Computed properties of La3Pb4 (Immm)

This crystal was derived from La3Ga4 (Immm) by replacing Ga by Pb.

Method
r2SCAN: meta-GGA DFT (our DFT code), gave the structure
HSE06: hybrid DFT (our DFT code), relaxed for itself
PBEsol: plane-wave DFT (our DFT code), relaxed for itself
MACE-MPA-0: machine-learned potential, relaxed for itself

Computing times, on virtual CPUs of a shared AMD EPYC server
Method | k-points | One run
r2SCAN (our DFT code) | 8×8×8 | 2.5 min on 1 CPU
r2SCAN (VASP) | 8×8×8 | not given
PBEsol (our DFT code) | 8×8×8 | 1.7 min on 1 CPU
r2SCAN+rVV10+SOC (our DFT code) | 8×8×8 | 1.7 min on 4 CPUs
HSE06 (our DFT code) | 7×7×7 | 54 s on 12 CPUs
MACE-MPA-0 | n/a | under 1 s on 1 CPU
One run is the wall time to compute the 7-atom cell from scratch, at fixed geometry with those k-points, plus any analysis of its bands, orbitals and charges, which differs between methods.

A machine-learned potential finds that this structure, once disturbed, distorts and gains at least 35 meV per atom. HSE06 tends to make a metal's bands too wide and its moments too large, so a GGA is often nearer to measurement. The density of states is a broadened average over interpolated bands, and can be 20% or more from the value at the Fermi level itself.

Structure
The crystal is orthorhombic (Immm). Its primitive cell in JSON:
{"lattice_angstrom": [[-4.5247, 0.0, 0.0], [0.0, 4.8144, 0.0], [2.2624, -2.4072, -10.9935]], "species": ["Pb", "Pb", "Pb", "Pb", "La", "La", "La"], "fractional": [[0.5691, 0.5691, 0.1381], [0.4309, 0.4309, 0.8619], [0.1687, 0.6687, 0.3373], [0.8313, 0.3313, 0.6627], [0.0, 0.0, 0.0], [0.32, 0.82, 0.64], [0.68, 0.18, 0.36]]}

Properties
Formation energy (eV/atom): r2SCAN gives −0.652, HSE06 gives −0.631, PBEsol gives −0.491, MACE-MPA-0 gives −0.481
Volume per atom (Å³): r2SCAN gives 34.21, HSE06 gives 33.89, PBEsol gives 32.82, MACE-MPA-0 gives 34.26
Density of states at E_F (states/eV per atom): r2SCAN gives 0.63, HSE06 gives 0.50, PBEsol gives 0.71

It has no band gap in r2SCAN, and the states at the Fermi level are mainly La d and Pb p. It has none in HSE06 either.

Stability
At 0 K, MACE-MPA-0 finds it unstable, with imaginary vibration in a supercell of 28 atoms (down to 25i cm⁻¹).